Relaxed structures: ZnSnO3

Hydrostatic pressure was applied to ZnSnO3. The atoms and the lattice relaxed at each pressure.

ZnSnO3 (R32), relaxed in LDA+U (our DFT code):
{"group": "R32", "cell": {"a": 5.218, "c": 14.063}, "sites": [["O", "9d", 0, 0.3051, 0], ["O", "9e", 0, 0.7052, 0.5], ["Sn", "6c", 0, 0, 0.3962], ["Zn", "6c", 0, 0, 0.1119]]}

ZnSnO3 (R32), at 2.5 GPa, relaxed in PBEsol (VASP):
{"group": "R32", "cell": {"a": 5.256, "c": 14.135}, "sites": [["O", "9d", 0, 0.3052, 0], ["O", "9e", 0, 0.7051, 0.5], ["Sn", "6c", 0, 0, 0.396], ["Zn", "6c", 0, 0, 0.1123]]}

ZnSnO3 (R32), at 2.5 GPa, relaxed in LDA+U (our DFT code):
{"group": "R32", "cell": {"a": 5.199, "c": 13.983}, "sites": [["O", "9d", 0, 0.3042, 0], ["O", "9e", 0, 0.7048, 0.5], ["Sn", "6c", 0, 0, 0.3959], ["Zn", "6c", 0, 0, 0.1119]]}

ZnSnO3 (R32), at 2.5 GPa, relaxed in r2SCAN (our DFT code):
{"group": "R32", "cell": {"a": 5.243, "c": 14.136}, "sites": [["O", "9d", 0, 0.3084, 0], ["O", "9e", 0, 0.7059, 0.5], ["Sn", "6c", 0, 0, 0.3964], ["Zn", "6c", 0, 0, 0.112]]}

ZnSnO3 (R32), at 5 GPa, relaxed in PBEsol (VASP):
{"group": "R32", "cell": {"a": 5.237, "c": 14.05}, "sites": [["O", "9d", 0, 0.3041, 0], ["O", "9e", 0, 0.7047, 0.5], ["Sn", "6c", 0, 0, 0.3958], ["Zn", "6c", 0, 0, 0.1123]]}

ZnSnO3 (R32), at 5 GPa, relaxed in LDA+U (our DFT code):
{"group": "R32", "cell": {"a": 5.181, "c": 13.905}, "sites": [["O", "9d", 0, 0.3033, 0], ["O", "9e", 0, 0.7045, 0.5], ["Sn", "6c", 0, 0, 0.3957], ["Zn", "6c", 0, 0, 0.1119]]}

ZnSnO3 (R32), at 5 GPa, relaxed in r2SCAN (our DFT code):
{"group": "R32", "cell": {"a": 5.223, "c": 14.059}, "sites": [["O", "9d", 0, 0.3074, 0], ["O", "9e", 0, 0.7055, 0.5], ["Sn", "6c", 0, 0, 0.3962], ["Zn", "6c", 0, 0, 0.1119]]}

ZnSnO3 (R32), at 7.5 GPa, relaxed in PBEsol (VASP):
{"group": "R32", "cell": {"a": 5.219, "c": 13.969}, "sites": [["O", "9d", 0, 0.3032, 0], ["O", "9e", 0, 0.7044, 0.5], ["Sn", "6c", 0, 0, 0.3956], ["Zn", "6c", 0, 0, 0.1123]]}

ZnSnO3 (R32), at 7.5 GPa, relaxed in LDA+U (our DFT code):
{"group": "R32", "cell": {"a": 5.165, "c": 13.831}, "sites": [["O", "9d", 0, 0.3024, 0], ["O", "9e", 0, 0.7041, 0.5], ["Sn", "6c", 0, 0, 0.3955], ["Zn", "6c", 0, 0, 0.112]]}

ZnSnO3 (R32), at 7.5 GPa, relaxed in r2SCAN (our DFT code):
{"group": "R32", "cell": {"a": 5.206, "c": 13.985}, "sites": [["O", "9d", 0, 0.3065, 0], ["O", "9e", 0, 0.7051, 0.5], ["Sn", "6c", 0, 0, 0.3961], ["Zn", "6c", 0, 0, 0.1119]]}
